Relaxed structures: W2MoSi4Ge2

Biaxial strain was applied to W2MoSi4Ge2 in the (001) plane. Positive strain is tensile. Indices refer to the conventional cell of the ordered crystal (C2). The atoms and the rest of the lattice relaxed, so that the only stress is the imposed one.

W2MoSi4Ge2 (C2), -1.2% biaxial strain in the (001) plane, relaxed in PBE (GPAW):
{"group": "C2", "cell": {"a": 4.628, "b": 8.054, "c": 6.756, "beta": 90.19}, "sites": [["Ge", "4c", 0.2469, 0.9184, 0.8339], ["Mo", "2b", 0, 0.5007, 0.5], ["Si", "2b", 0, 0.1629, 0.5], ["Si", "2b", 0, 0.8346, 0.5], ["Si", "4c", 0.2478, 0.0846, 0.1726], ["W", "4c", 0.2499, 0.248, 0.8305]]}

W2MoSi4Ge2 (C2), -2.4% biaxial strain in the (001) plane, relaxed in PBE (GPAW):
{"group": "C2", "cell": {"a": 4.571, "b": 7.956, "c": 6.816, "beta": 90.18}, "sites": [["Ge", "4c", 0.2469, 0.9182, 0.8339], ["Mo", "2b", 0, 0.5007, 0.5], ["Si", "2b", 0, 0.1631, 0.5], ["Si", "2b", 0, 0.8347, 0.5], ["Si", "4c", 0.2478, 0.0843, 0.1727], ["W", "4c", 0.2498, 0.2482, 0.8305]]}

W2MoSi4Ge2 (C2), -3.6% biaxial strain in the (001) plane, relaxed in PBE (GPAW):
{"group": "C2", "cell": {"a": 4.515, "b": 7.858, "c": 6.88, "beta": 90.16}, "sites": [["Ge", "4c", 0.247, 0.9181, 0.8341], ["Mo", "2b", 0, 0.5007, 0.5], ["Si", "2b", 0, 0.1635, 0.5], ["Si", "2b", 0, 0.8348, 0.5], ["Si", "4c", 0.2478, 0.0841, 0.173], ["W", "4c", 0.2497, 0.2484, 0.8305]]}

W2MoSi4Ge2 (C2), -3.6% biaxial strain in the (001) plane, other dimensions held, relaxed in PBE (GPAW):
{"group": "C2", "cell": {"a": 4.515, "b": 7.858, "c": 6.7, "beta": 90.19}, "sites": [["Ge", "4c", 0.2469, 0.9183, 0.8337], ["Mo", "2b", 0, 0.5007, 0.5], ["Si", "2b", 0, 0.1631, 0.5], ["Si", "2b", 0, 0.8347, 0.5], ["Si", "4c", 0.2473, 0.0841, 0.1725], ["W", "4c", 0.25, 0.2483, 0.8309]]}
